Relaxed structures: CaGe2O5

In CaGe2O5, one Ca atom in 4 was replaced by Cr, Co or Pt. All runs used one cell of 32 atoms, in which the atoms and the lattice relaxed.

CaGe2O5 (C2/c), relaxed in HSE12:
{"group": "C2/c", "cell": {"a": 6.564, "b": 8.756, "c": 6.89, "beta": 113.52}, "sites": [["Ca", "4e", 0, 0.3275, 0.75], ["Ge", "4a", 0, 0, 0], ["Ge", "4e", 0, 0.3151, 0.25], ["O", "4e", 0, 0.0673, 0.75], ["O", "8f", 0.1032, 0.2022, 0.1014], ["O", "8f", 0.1946, 0.4405, 0.4229]]}

Cr substituting for Ca in CaGe2O5 (C2/c), 1 in 4, spin-polarized, relaxed in HSE06:
32
Lattice="-6.468 -0.1089 0.0526 0.4335 -4.4721 6.412 0.5806 4.2769 6.2649" pbc="T T T"
O -0.616 -0.642 1.604
O -3.099 -0.522 2.623
O -1.601 1.73 2.648
Ge -1.339 -0.098 3.203
O -4.247 2.419 3.704
O -0.996 -1.914 3.828
O -5.997 0.078 3.936
Cr -5.489 -1.843 4.691
Ge -5.246 1.437 4.749
Ge -2.147 -2.836 4.787
O -2.08 0.475 4.777
Ca -2.144 2.748 4.858
O -3.367 -1.805 5.54
O 0.089 2.624 5.505
O -1.4 -3.799 6.063
O -4.478 0.647 6.094
Ge 0.436 -4.433 6.424
Ge -2.771 -0.143 6.358
O -4.078 3.574 6.675
O -1.019 -0.825 6.769
O -2.198 1.555 7.067
O -5.518 -2.907 7.235
Ca 0.017 1.358 7.682
Ca -3.278 -3.057 7.838
O -3.395 -0.807 7.94
Ge -3.34 2.564 7.916
Ge -0.187 -1.757 7.988
O 0.596 -0.521 8.941
O -4.397 1.581 8.895
Ge -4.1 -0.228 9.518
O -2.333 0.208 10.082
O -4.813 0.426 11.131

Cr substituting for Ca in CaGe2O5 (C2/c), 1 in 4, spin-polarized, relaxed in PBEsol:
32
Lattice="-6.4314 -0.1258 0.057 0.4156 -4.502 6.4339 0.5842 4.2711 6.2603" pbc="T T T"
O -0.61 -0.682 1.605
O -3.105 -0.521 2.649
O -1.597 1.732 2.671
Ge -1.331 -0.112 3.211
O -4.207 2.393 3.682
O -0.964 -1.941 3.847
O -5.932 0.004 3.95
Cr -5.467 -1.886 4.694
Ge -5.212 1.412 4.746
Ge -2.151 -2.858 4.801
O -2.077 0.485 4.788
Ca -2.153 2.748 4.882
O -3.42 -1.821 5.514
O 0.065 2.628 5.483
O -1.437 -3.816 6.124
O -4.471 0.664 6.153
Ge -2.766 -0.168 6.367
Ge 0.418 -4.459 6.452
O -4.02 3.552 6.635
O -1.007 -0.875 6.733
O -2.157 1.524 7.09
O -5.466 -2.97 7.299
Ca 0.038 1.326 7.657
Ca -3.245 -3.113 7.85
O -3.384 -0.872 7.943
Ge -3.324 2.538 7.923
Ge -0.199 -1.785 8.008
O -4.389 1.561 8.927
O 0.557 -0.515 8.965
Ge -4.084 -0.27 9.527
O -2.299 0.151 10.076
O -4.793 0.415 11.154

Cr substituting for Ca in CaGe2O5 (C2/c), 1 in 4, spin-polarized, relaxed in r2SCAN:
32
Lattice="-6.4478 -0.1157 0.0457 0.4345 -4.4844 6.4154 0.5899 4.2718 6.2558" pbc="T T T"
O -0.621 -0.657 1.597
O -3.099 -0.525 2.639
O -1.599 1.729 2.651
Ge -1.33 -0.104 3.201
O -4.218 2.41 3.684
O -0.976 -1.925 3.827
O -5.96 0.058 3.911
Cr -5.462 -1.851 4.692
Ge -5.221 1.426 4.728
Ge -2.137 -2.848 4.778
O -2.061 0.475 4.778
Ca -2.142 2.751 4.864
O -3.37 -1.815 5.523
O 0.09 2.624 5.487
O -1.405 -3.808 6.073
O -4.468 0.641 6.092
Ge -2.758 -0.155 6.352
Ge -6.01 -4.561 6.476
O -4.042 3.558 6.648
O -1.004 -0.845 6.756
O -2.176 1.541 7.068
O -5.485 -2.935 7.251
Ca 0.034 1.336 7.661
Ca -3.247 -3.082 7.824
O -3.389 -0.831 7.924
Ge -3.321 2.554 7.912
Ge -0.18 -1.768 7.994
O -4.383 1.567 8.887
O 0.589 -0.527 8.957
Ge -4.079 -0.245 9.506
O -2.302 0.189 10.052
O -4.778 0.418 11.126

Cr substituting for Ca in CaGe2O5 (C2/c), 1 in 4, spin-polarized, relaxed in r2SCAN+rVV10:
32
Lattice="-6.4139 -0.1217 0.0395 0.4341 -4.4834 6.403 0.5969 4.2572 6.2337" pbc="T T T"
O -0.62 -0.664 1.589
O -3.09 -0.527 2.643
O -1.592 1.722 2.644
Ge -1.319 -0.108 3.191
O -0.961 -1.926 3.815
O -5.916 0.045 3.881
Cr -5.427 -1.852 4.684
Ge -5.187 1.413 4.701
Ge -2.123 -2.85 4.76
O -2.042 0.472 4.766
Ca -2.131 2.745 4.854
O -3.358 -1.817 5.497
O 0.091 2.617 5.461
O -1.402 -3.804 6.067
O -4.446 0.632 6.076
Ge -2.738 -0.165 6.331
Ge -5.976 -4.566 6.456
O -4.003 3.533 6.61
O -0.987 -0.86 6.725
O -2.151 1.523 7.052
O -5.444 -2.95 7.241
Ca 0.047 1.319 7.631
Ca -3.218 -3.094 7.799
O -3.369 -0.848 7.895
Ge -3.296 2.537 7.89
Ge -0.175 -1.773 7.978
O 0.583 -0.531 8.948
O -4.356 1.548 8.859
Ge -4.049 -0.259 9.476
O -2.27 0.172 10.006
O -3.75 -2.086 10.064
O -4.737 0.403 11.095

Cr substituting for Ca in CaGe2O5 (C2/c), 1 in 4, spin-polarized, relaxed in HSE12:
32
Lattice="-6.4498 -0.1096 0.0514 0.4326 -4.4621 6.3942 0.5806 4.2656 6.2462" pbc="T T T"
O -0.613 -0.636 1.599
O -3.089 -0.523 2.614
O -1.594 1.725 2.639
Ge -1.335 -0.098 3.194
O -4.236 2.412 3.691
O -0.996 -1.91 3.815
O -5.982 0.078 3.925
Cr -5.472 -1.839 4.682
Ge -5.23 1.432 4.734
Ge -2.14 -2.831 4.772
O -2.073 0.469 4.763
Ca -2.139 2.74 4.845
O -3.354 -1.802 5.526
O 0.091 2.618 5.489
O -1.391 -3.79 6.041
O -4.461 0.644 6.073
Ge -2.76 -0.145 6.34
Ge -6.015 -4.534 6.456
O -4.067 3.56 6.656
O -1.017 -0.827 6.75
O -2.191 1.549 7.048
O -5.504 -2.901 7.21
Ca 0.017 1.356 7.664
Ca -3.269 -3.051 7.816
O -3.385 -0.803 7.916
Ge -3.33 2.556 7.893
Ge -0.186 -1.753 7.966
O 0.598 -0.522 8.914
O -4.382 1.574 8.869
Ge -4.087 -0.229 9.49
O -2.328 0.206 10.053
O -4.796 0.418 11.098

Co substituting for Ca in CaGe2O5 (C2/c), 1 in 4, spin-polarized, relaxed in HSE06:
32
Lattice="-6.5467 0 0.0546 0.5118 -4.3484 6.3191 0.5118 4.3484 6.3191" pbc="T T T"
O -0.667 -0.59 1.583
O -3.103 -0.51 2.675
Ge -1.333 -0.014 3.192
O -6.083 0.401 3.713
O -0.898 -1.765 3.885
O -4.272 2.591 3.863
Ge -2.071 -2.725 4.76
Co -5.345 -1.629 4.787
O -2.071 0.583 4.76
Ge -5.345 1.558 4.787
Ca -2.071 2.848 4.76
O -3.244 -1.765 5.635
O 0.13 2.591 5.657
O -1.296 -3.825 5.877
O -4.606 0.401 5.862
Ge 0.511 -4.32 6.323
Ge -2.81 -0.014 6.328
O -1.039 -0.51 6.845
O -4.246 3.874 6.838
O -5.632 -2.541 6.984
O -2.418 1.767 6.955
Ca -3.419 -2.842 7.934
Ge -0.171 -1.583 7.899
O -3.475 -0.59 7.937
Ca -0.212 1.507 7.905
Ge -3.459 2.766 7.94
O -1.213 -2.581 8.883
O -4.545 1.807 8.91
O 0.615 -0.474 9.001
Ge -4.142 0.028 9.516
O -2.335 0.523 9.962
O -4.833 0.686 11.106

Co substituting for Ca in CaGe2O5 (C2/c), 1 in 4, spin-polarized, relaxed in PBEsol:
32
Lattice="-6.5183 0 0.0522 0.5119 -4.3555 6.3227 0.5119 4.3555 6.3227" pbc="T T T"
O -0.668 -0.625 1.585
O -3.106 -0.508 2.708
Ge -1.317 -0.013 3.197
O -6.02 0.403 3.667
O -0.848 -1.764 3.901
O -4.227 2.6 3.867
Ge -2.06 -2.716 4.762
Co -5.32 -1.665 4.788
O -2.06 0.615 4.762
Ge -5.32 1.561 4.788
Ca -2.06 2.872 4.762
O -3.272 -1.764 5.623
O 0.106 2.6 5.656
O -1.318 -3.824 5.917
O -4.619 0.403 5.908
Ge 0.507 -4.328 6.335
Ge -2.804 -0.013 6.326
O -1.015 -0.508 6.816
O -4.202 3.886 6.809
O -5.575 -2.548 6.991
O -2.384 1.772 6.955
Ca -3.397 -2.867 7.944
Ge -0.167 -1.587 7.899
O -3.453 -0.625 7.938
Ca -0.212 1.489 7.902
Ge -3.442 2.769 7.946
O -1.225 -2.583 8.89
O -4.552 1.807 8.907
O 0.593 -0.469 9.037
Ge -4.116 0.028 9.511
O -2.291 0.531 9.928
O -4.808 0.717 11.11

Co substituting for Ca in CaGe2O5 (C2/c), 1 in 4, spin-polarized, relaxed in r2SCAN:
32
Lattice="-6.5161 0 0.0405 0.523 -4.3515 6.3167 0.523 4.3515 6.3167" pbc="T T T"
O -0.659 -0.603 1.581
O -3.092 -0.521 2.686
Ge -1.316 -0.015 3.188
O -6.026 0.407 3.674
O -0.862 -1.761 3.892
O -4.231 2.599 3.855
Ge -2.051 -2.721 4.753
Co -5.309 -1.623 4.773
O -2.051 0.593 4.753
Ge -5.309 1.562 4.773
Ca -2.051 2.864 4.753
O -3.24 -1.761 5.613
O 0.128 2.599 5.651
O -1.295 -3.816 5.896
O -4.593 0.407 5.872
Ge 0.522 -4.322 6.322
Ge -2.787 -0.015 6.317
O -1.011 -0.521 6.82
O -4.195 3.871 6.802
O -2.381 1.764 6.946
O -5.575 -2.548 6.976
Ca -3.383 -2.858 7.924
Ge -0.153 -1.586 7.895
O -3.443 -0.603 7.924
Ca -0.197 1.494 7.899
Ge -3.426 2.765 7.927
O -1.199 -2.587 8.877
O -4.52 1.803 8.887
O 0.616 -0.481 9.021
Ge -4.102 0.029 9.5
O -2.285 0.535 9.927
O -4.786 0.699 11.09

Co substituting for Ca in CaGe2O5 (C2/c), 1 in 4, spin-polarized, relaxed in r2SCAN+rVV10:
32
Lattice="-6.4754 0 0.0279 0.5319 -4.3431 6.3003 0.5319 4.3431 6.3003" pbc="T T T"
O -0.651 -0.61 1.576
O -3.076 -0.527 2.689
Ge -1.299 -0.015 3.177
O -5.965 0.409 3.635
O -4.188 2.597 3.837
O -0.836 -1.752 3.887
Ge -2.029 -2.713 4.736
Co -5.267 -1.604 4.75
O -2.029 0.599 4.736
Ge -5.267 1.56 4.75
Ca -2.029 2.869 4.736
O -3.223 -1.752 5.585
O 0.129 2.597 5.634
O -1.289 -3.8 5.896
O -4.569 0.409 5.864
Ge 0.532 -4.314 6.305
Ge -2.759 -0.015 6.294
O -0.983 -0.527 6.783
O -4.144 3.858 6.757
O -2.345 1.757 6.922
O -5.517 -2.548 6.951
Ca -3.344 -2.863 7.895
Ge -0.137 -1.585 7.874
O -3.407 -0.61 7.896
Ca -0.183 1.481 7.877
Ge -3.39 2.759 7.898
O -4.485 1.795 8.849
O -1.182 -2.586 8.85
O 0.618 -0.486 9.015
Ge -4.059 0.029 9.467
O -2.238 0.543 9.876
O -4.735 0.704 11.05

Co substituting for Ca in CaGe2O5 (C2/c), 1 in 4, spin-polarized, relaxed in HSE12:
32
Lattice="-6.5251 0 0.0526 0.5119 -4.3382 6.3026 0.5119 4.3382 6.3026" pbc="T T T"
O -0.664 -0.586 1.578
O -3.091 -0.513 2.667
Ge -1.327 -0.013 3.183
O -6.064 0.404 3.701
O -0.894 -1.759 3.876
O -4.257 2.587 3.852
Ge -2.063 -2.718 4.747
O -2.063 0.579 4.747
Ca -2.063 2.842 4.747
Co -5.326 -1.623 4.773
Ge -5.326 1.556 4.773
O -3.232 -1.759 5.617
O 0.131 2.587 5.642
O -4.587 0.404 5.845
O -1.288 -3.813 5.86
Ge 0.512 -4.311 6.305
Ge -2.799 -0.013 6.31
O -1.035 -0.513 6.826
O -4.231 3.862 6.82
O -2.408 1.761 6.938
O -5.612 -2.537 6.963
Ca -3.405 -2.835 7.912
Ge -0.168 -1.581 7.877
O -3.462 -0.586 7.915
Ca -0.209 1.503 7.884
Ge -3.446 2.758 7.919
O -1.206 -2.577 8.858
O -4.527 1.801 8.885
O 0.617 -0.477 8.976
Ge -4.126 0.027 9.491
O -2.326 0.525 9.936
O -4.814 0.679 11.076

Pt substituting for Ca in CaGe2O5 (C2/c), 1 in 4, relaxed in HSE06:
32
Lattice="-6.4337 -0.0955 0.0892 0.4053 -4.4496 6.4409 0.5336 4.3171 6.3383" pbc="T T T"
O -0.639 -0.662 1.642
O -3.092 -0.563 2.678
O -1.621 1.735 2.7
Ge -1.358 -0.074 3.242
O -0.971 -1.88 3.921
O -5.983 0.133 4.051
Pt -5.504 -1.797 4.766
O -2.107 0.492 4.832
Ge -5.245 1.52 4.844
Ge -2.19 -2.795 4.851
Ca -2.16 2.783 4.911
O -3.458 -1.76 5.563
O 0.054 2.696 5.566
O -1.444 -3.754 6.126
O -4.468 0.757 6.183
Ge -2.815 -0.091 6.433
Ge 0.406 -4.399 6.502
O -4.097 3.639 6.789
O -1.1 -0.808 6.863
O -2.209 1.608 7.116
O -5.519 -2.934 7.453
Ca -0.03 1.367 7.708
Ca -3.296 -3.041 7.936
O -3.43 -0.798 8.007
Ge -3.36 2.588 7.994
Ge -0.23 -1.734 8.051
O -4.436 1.514 8.815
O 0.525 -0.498 9.032
Ge -4.129 -0.161 9.575
O -3.842 -1.961 10.229
O -2.373 0.306 10.162
O -4.827 0.525 11.287

Pt substituting for Ca in CaGe2O5 (C2/c), 1 in 4, relaxed in PBEsol:
32
Lattice="-6.4166 -0.1045 0.0862 0.4015 -4.4707 6.4552 0.5411 4.3176 6.3378" pbc="T T T"
O -0.645 -0.698 1.635
O -3.107 -0.558 2.71
O -1.624 1.743 2.715
Ge -1.352 -0.08 3.244
O -0.944 -1.899 3.919
O -5.936 0.088 4.035
Pt -5.482 -1.815 4.777
O -2.102 0.512 4.841
Ge -5.225 1.507 4.833
Ge -2.187 -2.807 4.859
Ca -2.167 2.794 4.93
O -3.485 -1.771 5.569
O 0.038 2.698 5.552
O -1.466 -3.768 6.17
O -4.479 0.757 6.216
Ge -2.812 -0.101 6.441
Ge 0.405 -4.421 6.521
O -1.08 -0.831 6.83
O -4.053 3.632 6.761
O -2.182 1.597 7.126
O -5.477 -2.975 7.493
Ca -0.01 1.34 7.675
Ca -3.266 -3.078 7.94
O -3.416 -0.841 8.012
Ge -3.348 2.578 8.006
Ge -0.229 -1.749 8.06
O -4.443 1.501 8.823
O 0.502 -0.49 9.055
Ge -4.116 -0.182 9.581
O -2.338 0.276 10.15
O -3.812 -1.999 10.222
O -4.794 0.515 11.307

Pt substituting for Ca in CaGe2O5 (C2/c), 1 in 4, relaxed in r2SCAN:
32
Lattice="-6.4257 -0.0984 0.078 0.4142 -4.4588 6.4401 0.5459 4.3178 6.3317" pbc="T T T"
O -0.645 -0.675 1.635
O -3.096 -0.564 2.694
O -1.624 1.738 2.697
Ge -1.351 -0.073 3.237
O -0.954 -1.888 3.906
O -5.96 0.131 4.012
Ge -2.176 -2.805 4.838
Pt -5.482 -1.799 4.759
O -2.089 0.498 4.831
Ge -5.228 1.516 4.822
Ca -2.154 2.794 4.914
O -3.445 -1.77 5.562
O 0.061 2.697 5.556
O -1.441 -3.764 6.127
O -4.464 0.746 6.17
Ge -2.802 -0.093 6.426
Ge 0.418 -4.411 6.505
O -4.069 3.634 6.768
O -1.081 -0.811 6.852
O -2.195 1.606 7.112
O -5.494 -2.95 7.451
Ca -0.016 1.351 7.69
Ca -3.269 -3.056 7.917
Ge -0.216 -1.738 8.05
O -3.421 -0.813 7.991
Ge -3.345 2.588 7.994
O -4.429 1.505 8.798
O 0.528 -0.503 9.047
Ge -4.109 -0.17 9.56
O -2.342 0.3 10.129
O -3.809 -1.972 10.21
O -4.79 0.516 11.277

Pt substituting for Ca in CaGe2O5 (C2/c), 1 in 4, relaxed in r2SCAN+rVV10:
32
Lattice="-6.3947 -0.1041 0.0686 0.4174 -4.4568 6.4253 0.5563 4.303 6.3079" pbc="T T T"
O -0.643 -0.681 1.626
O -3.088 -0.564 2.696
O -1.615 1.732 2.69
Ge -1.34 -0.076 3.225
O -0.939 -1.89 3.889
O -5.917 0.118 3.978
Pt -5.444 -1.802 4.741
Ge -2.158 -2.807 4.817
O -2.068 0.495 4.817
Ge -5.194 1.502 4.792
Ca -2.143 2.789 4.902
O -3.425 -1.772 5.54
O 0.065 2.69 5.529
O -1.432 -3.76 6.117
O -4.442 0.735 6.149
Ge -2.781 -0.102 6.403
Ge 0.422 -4.41 6.488
O -4.028 3.61 6.724
O -1.062 -0.823 6.821
O -2.17 1.591 7.091
O -5.452 -2.961 7.429
Ca -0.003 1.332 7.658
Ca -3.235 -3.066 7.884
Ge -0.206 -1.742 8.03
O -3.401 -0.827 7.959
Ge -3.32 2.573 7.969
O -4.402 1.488 8.765
O 0.527 -0.508 9.036
Ge -4.078 -0.184 9.528
O -2.307 0.286 10.079
O -3.772 -1.985 10.169
O -4.743 0.5 11.237

Pt substituting for Ca in CaGe2O5 (C2/c), 1 in 4, relaxed in HSE12:
32
Lattice="-6.4168 -0.0954 0.0872 0.4059 -4.4391 6.4221 0.534 4.3052 6.3186" pbc="T T T"
O -0.635 -0.656 1.637
O -3.081 -0.565 2.668
O -1.615 1.729 2.69
Ge -1.354 -0.074 3.232
O -0.97 -1.875 3.908
O -5.969 0.135 4.037
Pt -5.489 -1.792 4.75
Ge -2.183 -2.789 4.835
O -2.1 0.486 4.817
Ge -5.23 1.515 4.828
Ca -2.153 2.775 4.896
O -3.444 -1.755 5.546
O 0.058 2.689 5.549
O -1.435 -3.745 6.104
O -4.452 0.754 6.161
Ge -2.805 -0.093 6.413
Ge 0.407 -4.389 6.481
O -1.098 -0.81 6.845
O -4.087 3.627 6.768
O -2.202 1.602 7.094
O -5.505 -2.926 7.424
Ca -0.028 1.364 7.688
Ca -3.286 -3.034 7.913
Ge -0.228 -1.731 8.028
O -3.42 -0.794 7.982
Ge -3.349 2.58 7.967
O -4.419 1.509 8.79
O 0.528 -0.5 9.005
Ge -4.116 -0.162 9.547
O -2.368 0.304 10.133
O -3.831 -1.957 10.197
O -4.813 0.519 11.25
